Computed properties of Mo2CoIr2Si4 (Imm2)

Mo2CoIr2Si4 was modelled from Mo2Co3Si4 (Imm2; itself made from CoSi2 by substitution) by replacing 66.7% of the Co by Ir in an ordered pattern.

r2SCAN: meta-GGA DFT (VASP), gave the structure

Computing times, on virtual CPUs of a shared Intel Xeon server
Method | k-points | One run
r2SCAN (VASP) | 8×8×8 | not given
r2SCAN (GPAW) | 8×8×8 | 7.8 min on 8 CPUs
One run is the wall time to compute the 9-atom cell from scratch, at fixed geometry with those k-points, plus any analysis of its bands, orbitals and charges, which differs between methods.

The properties listed below are for a state with no moment on Co. The density of states is a broadened average over interpolated bands, and can be 20% or more from the value at the Fermi level itself.

Method | Formation energy (eV/atom) | Volume per atom (Å³) | Density of states within 0.4 eV of E_F (states/eV per atom)
r2SCAN | −0.371 | 15.30 | 0.50

It has no band gap in r2SCAN, and the states at the Fermi level are mainly Mo d. The machine-learned potential SevenNet-0 has no result, as it relaxes the crystal to another structure.

Its r2SCAN energy of mixing from Mo2Co3Si4 and Mo2Ir3Si4 in the Imm2 structure is +24 meV/atom.

data_Mo2CoIr2Si4
_symmetry_space_group_name_H-M 'Imm2'
_symmetry_Int_Tables_number 44
_cell_length_a 4.035
_cell_length_b 11.911
_cell_length_c 5.731
_cell_angle_alpha 90
_cell_angle_beta 90
_cell_angle_gamma 90
loop_
_atom_site_label
_atom_site_fract_x
_atom_site_fract_y
_atom_site_fract_z
Si1 0 0.3408 0.7574
Si2 0 0 0.2657
Si3 0 0 0.7214
Ir1 0 0.1636 0.003
Co1 0.5 0 0.4992
Mo1 0 0.3387 0.2465